Computed properties of ReMo3S3Se2Te3 (Cm)

This crystal was modelled from Mo4S3Se2Te3 (Cm; itself made from MoS2 by substitution) by replacing 25% of the Mo by Re in an ordered pattern.

Structure relaxed by PBE+D3(BJ) in a DFT program.

Computing times, on virtual CPUs of a shared Intel Xeon (Granite Rapids) server
Method | k-points | One run
PBE+D3(BJ) | 9×5×9 | 2.7 min on 6 CPUs
r2SCAN+D3(BJ)-ATM | 9×5×9 | 4.3 min on 2 CPUs
One run is the wall time to compute the 12-atom cell from scratch, at fixed geometry with those k-points, plus any analysis of its bands, orbitals and charges, which differs between methods.

The density of states is a broadened average over interpolated bands, and can be 20% or more from the value at the Fermi level itself. The formation energy's elemental references include the S8 molecule.

The crystal is monoclinic (Cm). Its primitive cell in POSCAR format:
ReMo3S3Se2Te3
1.0
0 -3.268 0
-1.3161 0 5.4992
-12.2976 1.634 -4.988
S Se Re Mo Te
3 2 1 3 3
Direct
0.1781 0.4731 0.3561
0.9339 0.6063 0.8678
0.3208 0.0267 0.6417
0.4425 0.1126 0.8849
0.5587 0.8865 0.1175
0.6261 0.2451 0.2522
0.3774 0.7351 0.7547
0.1257 0.7915 0.2515
0.8774 0.2324 0.7549
0.8024 0.5143 0.6048
0.0536 0.3878 0.1073
0.7033 0.9886 0.4067

Method | Formation energy (eV/atom) | Volume per atom (Å³) | Density of states within 0.4 eV of E_F (states/eV per atom)
PBE+D3(BJ) | −0.519 | 20.20 | 0.23

It has no band gap in PBE+D3(BJ), and the states at the Fermi level are mainly Mo d and Re d.

Its PBE+D3(BJ) energy of mixing from Mo4S3Se2Te3 and Re4S3Se2Te3 in the Cm structure is +6 meV/atom.